Computed properties of Mg3Hg2O5 (R-3m)

Mg3Hg2O5 was modelled from Mg3Zn2O5 (R-3m; itself made from MgO by substitution) by replacing Zn by Hg.

Structure relaxed by r2SCAN in the program VASP. Also run on that structure: the hybrid HSE06 (VASP). Relaxed separately: PBEsol (VASP) and the machine-learned potential PET-OMat-S.

Computing times, on virtual CPUs of a shared Intel Xeon server
Method | k-points | One run
r2SCAN (VASP) | 10×10×10 | 3.3 min on 6 CPUs
PBEsol (VASP) | 10×10×10 | 3.2 min on 1 CPU
HSE06 (VASP) | 6×6×6 | 24 min on 16 CPUs
PET-OMat-S | n/a | under 1 s on 1 CPU
One run is the wall time to compute the 10-atom cell from scratch, at fixed geometry with those k-points, plus any analysis of its bands, orbitals and charges, which differs between methods.

A machine-learned potential finds that this structure, once disturbed, distorts and gains at least 128 meV per atom. Spin-orbit coupling is left out of the properties listed below, though the crystal holds Hg.

The crystal is trigonal (R-3m). Its primitive cell in extended XYZ format, in Å:
10
Lattice="1.56 2.7019 0 -1.56 2.7019 0 0 -1.8013 13.3936" pbc="T T T"
O 0 3.603 8.995
O 0 1.801 6.697
O 0 0 4.398
O 0 3.603 1.112
O 0 0 12.281
Mg 0 0 7.893
Mg 0 3.603 5.5
Mg 0 0 0
Hg 0 1.801 10.64
Hg 0 1.801 2.754

Mg has 6 O at 2.11 to 2.16 Å; Hg has 6 O at 2.44 Å.

Property | r2SCAN | HSE06 | PBEsol | PET-OMat-S
Band gap (eV) | 0.73 | 1.54 | 0.34 | n/a
Formation energy (eV/atom) | −1.831 | n/a | −1.711 | n/a
Volume per atom (Å³) | 11.29 | n/a | 11.28 | 11.73
Harmonic-mean electron mass (m_e) | 0.208 | n/a | 0.165 | n/a
Highest TO phonon at Γ (cm⁻¹) | n/a | n/a | 547 | 518

In r2SCAN the gap is indirect; the valence edge is mainly O p and Hg d; the conduction edge is mainly O p and Hg s.

At 0 K, PBEsol finds it unstable against strain.